Relaxed structures: MgLa2YN

One point defect at a time was put into MgLa2YN: Mg vacancy; La vacancy. The perfect cell has 30 atoms. Its lattice was held, and the atoms relaxed.

MgLa2YN (P4/mmm), relaxed in r2SCAN (VASP):
{"group": "P4/mmm", "cell": {"a": 5.242, "c": 4.788}, "sites": [["La", "2e", 0, 0.5, 0.5], ["Mg", "1c", 0.5, 0.5, 0], ["N", "1b", 0, 0, 0.5], ["Y", "1a", 0, 0, 0]]}

MgLa2YN (P4/mmm), relaxed in PBEsol (Quantum ESPRESSO):
{"group": "P4/mmm", "cell": {"a": 5.166, "c": 4.729}, "sites": [["La", "2e", 0, 0.5, 0.5], ["Mg", "1c", 0.5, 0.5, 0], ["N", "1b", 0, 0, 0.5], ["Y", "1a", 0, 0, 0]]}

A neutral Mg vacancy in MgLa2YN (P4/mmm), 30-atom cell, relaxed in r2SCAN (VASP):
{"group": "I4/mmm", "cell": {"a": 7.413, "c": 28.726}, "sites": [["La", "8f", 0.25, 0.25, 0.25], ["La", "16m", 0.2499, 0.2499, 0.4177], ["Mg", "2b", 0, 0, 0.5], ["Mg", "4e", 0, 0, 0.1659], ["Mg", "4e", 0, 0, 0.335], ["N", "4d", 0, 0.5, 0.25], ["N", "8g", 0, 0.5, 0.0822], ["Y", "4c", 0, 0.5, 0], ["Y", "8g", 0, 0.5, 0.1661]]}

A neutral Mg vacancy in MgLa2YN (P4/mmm), 30-atom cell, relaxed in PBEsol (Quantum ESPRESSO):
{"group": "I4/mmm", "cell": {"a": 7.306, "c": 28.375}, "sites": [["La", "8f", 0.25, 0.25, 0.25], ["La", "16m", 0.2494, 0.2494, 0.0824], ["Mg", "2b", 0, 0, 0.5], ["Mg", "4e", 0, 0, 0.1664], ["Mg", "4e", 0, 0, 0.3349], ["N", "4d", 0, 0.5, 0.25], ["N", "8g", 0, 0.5, 0.0825], ["Y", "4c", 0, 0.5, 0], ["Y", "8g", 0, 0.5, 0.1663]]}

A neutral La vacancy in MgLa2YN (P4/mmm), 30-atom cell, relaxed in r2SCAN (VASP):
{"group": "Fmmm", "cell": {"a": 10.484, "b": 10.484, "c": 28.726}, "sites": [["La", "4b", 0, 0, 0.5], ["La", "8e", 0.25, 0.25, 0], ["La", "8i", 0, 0, 0.1695], ["La", "8i", 0, 0, 0.3375], ["La", "16j", 0.25, 0.25, 0.1649], ["Mg", "8c", 0, 0.25, 0.25], ["Mg", "16m", 0, 0.2492, 0.416], ["N", "8g", 0.234, 0, 0.5], ["N", "16n", 0.2493, 0, 0.1656], ["Y", "8d", 0.25, 0, 0.25], ["Y", "16n", 0.2281, 0, 0.0798]]}

A neutral La vacancy in MgLa2YN (P4/mmm), 30-atom cell, relaxed in PBEsol (Quantum ESPRESSO):
{"group": "Fmmm", "cell": {"a": 10.333, "b": 10.333, "c": 28.375}, "sites": [["La", "4b", 0, 0, 0.5], ["La", "8e", 0.25, 0.25, 0], ["La", "8i", 0, 0, 0.1702], ["La", "8i", 0, 0, 0.3374], ["La", "16j", 0.25, 0.25, 0.1649], ["Mg", "8c", 0, 0.25, 0.25], ["Mg", "16m", 0, 0.2486, 0.4161], ["N", "8g", 0.2342, 0, 0.5], ["N", "16n", 0.2499, 0, 0.3347], ["Y", "8d", 0.25, 0, 0.25], ["Y", "16n", 0.2277, 0, 0.0803]]}
